Relaxed structures: Li3MoO3F3

In Li3MoO3F3, every O atom was replaced by S or Se. Each began in the structure of Li3MoO3F3, and the atoms and the lattice relaxed within its symmetry.

Li3MoO3F3 (R3), relaxed in BEEF-vdW (VASP):
{"group": "R3", "cell": {"a": 5.122, "c": 14.225}, "sites": [["F", "9b", 0.0031, 0.705, 0.3873], ["Li", "3a", 0, 0, 0.0008], ["Li", "3a", 0, 0, 0.4921], ["Li", "3a", 0, 0, 0.782], ["Mo", "3a", 0, 0, 0.2769], ["O", "9b", 0.031, 0.3454, 0.8929]]}

Li3MoO3F3 (R3), relaxed in optB88-vdW (SIESTA):
{"group": "R3", "cell": {"a": 5.113, "c": 13.98}, "sites": [["F", "9b", 0.004, 0.7086, 0.3875], ["Li", "3a", 0, 0, 0.0008], ["Li", "3a", 0, 0, 0.4931], ["Li", "3a", 0, 0, 0.7845], ["Mo", "3a", 0, 0, 0.2769], ["O", "9b", 0.03, 0.3394, 0.8916]]}

Li3MoS3F3 (R3), unstable to distortion according to a learned potential, relaxed in PBEsol (our DFT code):
{"group": "R3", "cell": {"a": 5.494, "c": 17.09}, "sites": [["F", "9b", 0.0514, 0.6668, 0.0584], ["Li", "3a", 0, 0, 0.0369], ["Li", "3a", 0, 0, 0.4634], ["Li", "3a", 0, 0, 0.7046], ["Mo", "3a", 0, 0, 0.2957], ["S", "9b", 0.0202, 0.3384, 0.5722]]}

Li3MoS3F3 (R3), unstable to distortion according to a learned potential, relaxed in r2SCAN (our DFT code):
{"group": "R3", "cell": {"a": 5.597, "c": 16.872}, "sites": [["F", "9b", 0.0544, 0.6672, 0.275], ["Li", "3a", 0, 0, 0.2908], ["Li", "3a", 0, 0, 0.5365], ["Li", "3a", 0, 0, 0.9607], ["Mo", "3a", 0, 0, 0.7063], ["S", "9b", 0.0056, 0.3477, 0.7628]]}

Li3MoS3F3 (R3), unstable to distortion according to a learned potential, relaxed in BEEF-vdW (VASP):
{"group": "R3", "cell": {"a": 5.613, "c": 17.389}, "sites": [["F", "9b", 0.0437, 0.6667, 0.2745], ["Li", "3a", 0, 0, 0.2868], ["Li", "3a", 0, 0, 0.5403], ["Li", "3a", 0, 0, 0.9568], ["Mo", "3a", 0, 0, 0.7087], ["S", "9b", 0.0036, 0.3454, 0.7639]]}

Li3MoS3F3 (R3), unstable to distortion according to a learned potential, relaxed in optB88-vdW (SIESTA):
{"group": "R3", "cell": {"a": 5.622, "c": 16.937}, "sites": [["F", "9b", 0.05, 0.6674, 0.275], ["Li", "3a", 0, 0, 0.2871], ["Li", "3a", 0, 0, 0.5373], ["Li", "3a", 0, 0, 0.9533], ["Mo", "3a", 0, 0, 0.7085], ["S", "9b", 0.0088, 0.3517, 0.7655]]}

Li3MoSe3F3 (R3), unstable to distortion according to a learned potential, relaxed in PBEsol (our DFT code):
{"group": "R3", "cell": {"a": 5.611, "c": 17.92}, "sites": [["F", "9b", 0.0015, 0.7199, 0.6088], ["Li", "3a", 0, 0, 0.2929], ["Li", "3a", 0, 0, 0.5436], ["Li", "3a", 0, 0, 0.9589], ["Mo", "3a", 0, 0, 0.701], ["Se", "9b", 0.0032, 0.3626, 0.7616]]}

Li3MoSe3F3 (R3), unstable to distortion according to a learned potential, relaxed in r2SCAN (our DFT code):
{"group": "R3", "cell": {"a": 5.734, "c": 17.647}, "sites": [["F", "9b", 0.0012, 0.7244, 0.6087], ["Li", "3a", 0, 0, 0.2903], ["Li", "3a", 0, 0, 0.5429], ["Li", "3a", 0, 0, 0.9565], ["Mo", "3a", 0, 0, 0.7029], ["Se", "9b", 0.004, 0.3562, 0.763]]}

Li3MoSe3F3 (R3), unstable to distortion according to a learned potential, relaxed in BEEF-vdW (VASP):
{"group": "R3", "cell": {"a": 5.727, "c": 18.373}, "sites": [["F", "9b", 0.043, 0.6681, 0.0591], ["Li", "3a", 0, 0, 0.0493], ["Li", "3a", 0, 0, 0.4511], ["Li", "3a", 0, 0, 0.7137], ["Mo", "3a", 0, 0, 0.2941], ["Se", "9b", 0.0231, 0.3355, 0.569]]}

Li3MoSe3F3 (R3), unstable to distortion according to a learned potential, relaxed in optB88-vdW (SIESTA):
{"group": "R3", "cell": {"a": 5.795, "c": 17.661}, "sites": [["F", "9b", 0.0524, 0.6671, 0.0579], ["Li", "3a", 0, 0, 0.0504], ["Li", "3a", 0, 0, 0.4564], ["Li", "3a", 0, 0, 0.715], ["Mo", "3a", 0, 0, 0.2949], ["Se", "9b", 0.0244, 0.3393, 0.5673]]}
